Relaxed structures: HfPtSi

A uniaxial stress strained HfPtSi along [001]. Positive strain is tensile. Indices refer to the conventional cell of the ordered crystal (F-43m). The atoms and the rest of the lattice relaxed, so that the only stress is the imposed one.

HfPtSi (F-43m), relaxed in SCAN (VASP):
{"group": "F-43m", "cell": {"a": 6.014}, "sites": [["Hf", "4a", 0, 0, 0], ["Pt", "4c", 0.25, 0.25, 0.25], ["Si", "4b", 0, 0, 0.5]]}

HfPtSi (F-43m), -2% uniaxial strain along [001], relaxed in r2SCAN (VASP):
{"group": "I-4m2", "cell": {"a": 4.318, "c": 5.941}, "sites": [["Hf", "2a", 0, 0, 0], ["Pt", "2d", 0, 0.5, 0.75], ["Si", "2b", 0, 0, 0.5]]}

HfPtSi (F-43m), -2% uniaxial strain along [001], relaxed in PBEsol (Quantum ESPRESSO):
{"group": "I-4m2", "cell": {"a": 4.309, "c": 5.928}, "sites": [["Hf", "2a", 0, 0, 0], ["Pt", "2d", 0, 0.5, 0.75], ["Si", "2b", 0, 0, 0.5]]}

HfPtSi (F-43m), -2% uniaxial strain along [001], relaxed in LDA (GPAW):
{"group": "I-4m2", "cell": {"a": 4.275, "c": 5.882}, "sites": [["Hf", "2a", 0, 0, 0], ["Pt", "2d", 0, 0.5, 0.75], ["Si", "2b", 0, 0, 0.5]]}

HfPtSi (F-43m), -2% uniaxial strain along [001], relaxed in SCAN (VASP):
{"group": "I-4m2", "cell": {"a": 4.282, "c": 5.894}, "sites": [["Hf", "2a", 0, 0, 0], ["Pt", "2d", 0, 0.5, 0.75], ["Si", "2b", 0, 0, 0.5]]}

HfPtSi (F-43m), -1% uniaxial strain along [001], relaxed in r2SCAN (VASP):
{"group": "I-4m2", "cell": {"a": 4.302, "c": 6.002}, "sites": [["Hf", "2a", 0, 0, 0], ["Pt", "2d", 0, 0.5, 0.75], ["Si", "2b", 0, 0, 0.5]]}

HfPtSi (F-43m), -1% uniaxial strain along [001], relaxed in PBEsol (Quantum ESPRESSO):
{"group": "I-4m2", "cell": {"a": 4.293, "c": 5.989}, "sites": [["Hf", "2a", 0, 0, 0], ["Pt", "2d", 0, 0.5, 0.75], ["Si", "2b", 0, 0, 0.5]]}

HfPtSi (F-43m), -1% uniaxial strain along [001], relaxed in LDA (GPAW):
{"group": "I-4m2", "cell": {"a": 4.259, "c": 5.942}, "sites": [["Hf", "2a", 0, 0, 0], ["Pt", "2d", 0, 0.5, 0.75], ["Si", "2b", 0, 0, 0.5]]}

HfPtSi (F-43m), -1% uniaxial strain along [001], relaxed in SCAN (VASP):
{"group": "I-4m2", "cell": {"a": 4.267, "c": 5.954}, "sites": [["Hf", "2a", 0, 0, 0], ["Pt", "2d", 0, 0.5, 0.75], ["Si", "2b", 0, 0, 0.5]]}

HfPtSi (F-43m), +1% uniaxial strain along [001], relaxed in r2SCAN (VASP):
{"group": "I-4m2", "cell": {"a": 4.272, "c": 6.123}, "sites": [["Hf", "2a", 0, 0, 0], ["Pt", "2d", 0, 0.5, 0.75], ["Si", "2b", 0, 0, 0.5]]}

HfPtSi (F-43m), +1% uniaxial strain along [001], relaxed in PBEsol (Quantum ESPRESSO):
{"group": "I-4m2", "cell": {"a": 4.262, "c": 6.11}, "sites": [["Hf", "2a", 0, 0, 0], ["Pt", "2d", 0, 0.5, 0.75], ["Si", "2b", 0, 0, 0.5]]}

HfPtSi (F-43m), +1% uniaxial strain along [001], relaxed in LDA (GPAW):
{"group": "I-4m2", "cell": {"a": 4.228, "c": 6.062}, "sites": [["Hf", "2a", 0, 0, 0], ["Pt", "2d", 0, 0.5, 0.75], ["Si", "2b", 0, 0, 0.5]]}

HfPtSi (F-43m), +1% uniaxial strain along [001], relaxed in SCAN (VASP):
{"group": "I-4m2", "cell": {"a": 4.238, "c": 6.074}, "sites": [["Hf", "2a", 0, 0, 0], ["Pt", "2d", 0, 0.5, 0.75], ["Si", "2b", 0, 0, 0.5]]}

HfPtSi (F-43m), +2% uniaxial strain along [001], relaxed in r2SCAN (VASP):
{"group": "I-4m2", "cell": {"a": 4.257, "c": 6.184}, "sites": [["Hf", "2a", 0, 0, 0], ["Pt", "2d", 0, 0.5, 0.75], ["Si", "2b", 0, 0, 0.5]]}

HfPtSi (F-43m), +2% uniaxial strain along [001], relaxed in PBEsol (Quantum ESPRESSO):
{"group": "I-4m2", "cell": {"a": 4.247, "c": 6.17}, "sites": [["Hf", "2a", 0, 0, 0], ["Pt", "2d", 0, 0.5, 0.75], ["Si", "2b", 0, 0, 0.5]]}

HfPtSi (F-43m), +2% uniaxial strain along [001], relaxed in LDA (GPAW):
{"group": "I-4m2", "cell": {"a": 4.213, "c": 6.122}, "sites": [["Hf", "2a", 0, 0, 0], ["Pt", "2d", 0, 0.5, 0.75], ["Si", "2b", 0, 0, 0.5]]}

HfPtSi (F-43m), +2% uniaxial strain along [001], relaxed in SCAN (VASP):
{"group": "I-4m2", "cell": {"a": 4.223, "c": 6.134}, "sites": [["Hf", "2a", 0, 0, 0], ["Pt", "2d", 0, 0.5, 0.75], ["Si", "2b", 0, 0, 0.5]]}

HfPtSi (F-43m), +2% uniaxial strain along [001], other dimensions held, relaxed in r2SCAN (VASP):
{"group": "I-4m2", "cell": {"a": 4.287, "c": 6.184}, "sites": [["Hf", "2a", 0, 0, 0], ["Pt", "2d", 0, 0.5, 0.75], ["Si", "2b", 0, 0, 0.5]]}

HfPtSi (F-43m), +2% uniaxial strain along [001], other dimensions held, relaxed in PBEsol (Quantum ESPRESSO):
{"group": "I-4m2", "cell": {"a": 4.278, "c": 6.17}, "sites": [["Hf", "2a", 0, 0, 0], ["Pt", "2d", 0, 0.5, 0.75], ["Si", "2b", 0, 0, 0.5]]}

HfPtSi (F-43m), +2% uniaxial strain along [001], other dimensions held, relaxed in LDA (GPAW):
{"group": "I-4m2", "cell": {"a": 4.244, "c": 6.122}, "sites": [["Hf", "2a", 0, 0, 0], ["Pt", "2d", 0, 0.5, 0.75], ["Si", "2b", 0, 0, 0.5]]}

HfPtSi (F-43m), +2% uniaxial strain along [001], other dimensions held, relaxed in SCAN (VASP):
{"group": "I-4m2", "cell": {"a": 4.252, "c": 6.134}, "sites": [["Hf", "2a", 0, 0, 0], ["Pt", "2d", 0, 0.5, 0.75], ["Si", "2b", 0, 0, 0.5]]}
